Relaxed structures: HfTiTe4

One point defect at a time was put into HfTiTe4: Te vacancy (site 1 of 4); Ti-on-Te antisite (site 1 of 4); Hf vacancy. The perfect cell has 36 atoms. Its lattice was held, and the atoms relaxed.

HfTiTe4 (P-3m1), relaxed in r2SCAN+D3(BJ) (VASP):
{"group": "P-3m1", "cell": {"a": 3.88, "c": 26.358}, "sites": [["Hf", "2c", 0, 0, 0.3715], ["Te", "2d", "1/3", "2/3", 0.1839], ["Te", "2d", "1/3", "2/3", 0.439], ["Te", "2d", "1/3", "2/3", 0.6959], ["Te", "2d", "1/3", "2/3", 0.9413], ["Ti", "2c", 0, 0, 0.1213]]}

HfTiTe4 (P-3m1), relaxed in rev-vdW-DF2 (VASP):
{"group": "P-3m1", "cell": {"a": 3.846, "c": 26.231}, "sites": [["Hf", "2c", 0, 0, 0.3717], ["Te", "2d", "1/3", "2/3", 0.0576], ["Te", "2d", "1/3", "2/3", 0.3026], ["Te", "2d", "1/3", "2/3", 0.5592], ["Te", "2d", "1/3", "2/3", 0.8145], ["Ti", "2c", 0, 0, 0.1216]]}

A neutral Te vacancy (site 1 of 4) in HfTiTe4 (P-3m1), 36-atom cell, relaxed in r2SCAN+D3(BJ) (VASP):
{"group": "P31m", "cell": {"a": 6.721, "c": 26.358}, "sites": [["Hf", "3c", 0, 0.6659, 0.6275], ["Hf", "3c", 0, 0.6666, 0.3719], ["Te", "1a", 0, 0, 0.1849], ["Te", "1a", 0, 0, 0.4393], ["Te", "1a", 0, 0, 0.6944], ["Te", "2b", "1/3", "2/3", 0.185], ["Te", "2b", "1/3", "2/3", 0.4393], ["Te", "2b", "1/3", "2/3", 0.6954], ["Te", "2b", "1/3", "2/3", 0.9423], ["Te", "3c", 0, 0.3041, 0.8165], ["Te", "3c", 0, 0.3324, 0.0596], ["Te", "3c", 0, 0.3331, 0.5603], ["Te", "3c", 0, 0.3333, 0.3046], ["Ti", "3c", 0, 0.6127, 0.8753], ["Ti", "3c", 0, 0.666, 0.1226]]}

A neutral Te vacancy (site 1 of 4) in HfTiTe4 (P-3m1), 36-atom cell, relaxed in rev-vdW-DF2 (VASP):
{"group": "P31m", "cell": {"a": 6.662, "c": 26.231}, "sites": [["Hf", "3c", 0, 0.3334, 0.628], ["Hf", "3c", 0, 0.3343, 0.373], ["Te", "1a", 0, 0, 0.3045], ["Te", "1a", 0, 0, 0.5589], ["Te", "1a", 0, 0, 0.8131], ["Te", "2b", "1/3", "2/3", 0.0564], ["Te", "2b", "1/3", "2/3", 0.3033], ["Te", "2b", "1/3", "2/3", 0.5589], ["Te", "2b", "1/3", "2/3", 0.8129], ["Te", "3c", 0, 0.6667, 0.6971], ["Te", "3c", 0, 0.667, 0.4418], ["Te", "3c", 0, 0.6673, 0.9409], ["Te", "3c", 0, 0.6934, 0.1855], ["Ti", "3c", 0, 0.3341, 0.8766], ["Ti", "3c", 0, 0.3859, 0.1248]]}

A neutral Hf vacancy in HfTiTe4 (P-3m1), 36-atom cell, relaxed in r2SCAN+D3(BJ) (VASP):
{"group": "P31m", "cell": {"a": 6.721, "c": 26.358}, "sites": [["Hf", "1a", 0, 0, 0.625], ["Hf", "2b", "1/3", "2/3", 0.371], ["Hf", "2b", "1/3", "2/3", 0.6253], ["Te", "3c", 0, 0.3267, 0.4356], ["Te", "3c", 0, 0.3329, 0.6929], ["Te", "3c", 0, 0.3334, 0.9418], ["Te", "3c", 0, 0.3352, 0.1876], ["Te", "3c", 0, 0.6658, 0.5577], ["Te", "3c", 0, 0.6666, 0.8162], ["Te", "3c", 0, 0.6674, 0.0623], ["Te", "3c", 0, 0.6723, 0.3056], ["Ti", "1a", 0, 0, 0.1252], ["Ti", "1a", 0, 0, 0.879], ["Ti", "2b", "1/3", "2/3", 0.1248], ["Ti", "2b", "1/3", "2/3", 0.879]]}

A neutral Hf vacancy in HfTiTe4 (P-3m1), 36-atom cell, relaxed in rev-vdW-DF2 (VASP):
{"group": "P31m", "cell": {"a": 6.662, "c": 26.231}, "sites": [["Hf", "1a", 0, 0, 0.3746], ["Hf", "2b", "1/3", "2/3", 0.3742], ["Hf", "2b", "1/3", "2/3", 0.6285], ["Te", "3c", 0, 0.3246, 0.6955], ["Te", "3c", 0, 0.3325, 0.9397], ["Te", "3c", 0, 0.3334, 0.1854], ["Te", "3c", 0, 0.3348, 0.4437], ["Te", "3c", 0, 0.6644, 0.8115], ["Te", "3c", 0, 0.6666, 0.0571], ["Te", "3c", 0, 0.6673, 0.3049], ["Te", "3c", 0, 0.6771, 0.5625], ["Ti", "1a", 0, 0, 0.1213], ["Ti", "1a", 0, 0, 0.8753], ["Ti", "2b", "1/3", "2/3", 0.1213], ["Ti", "2b", "1/3", "2/3", 0.8758]]}
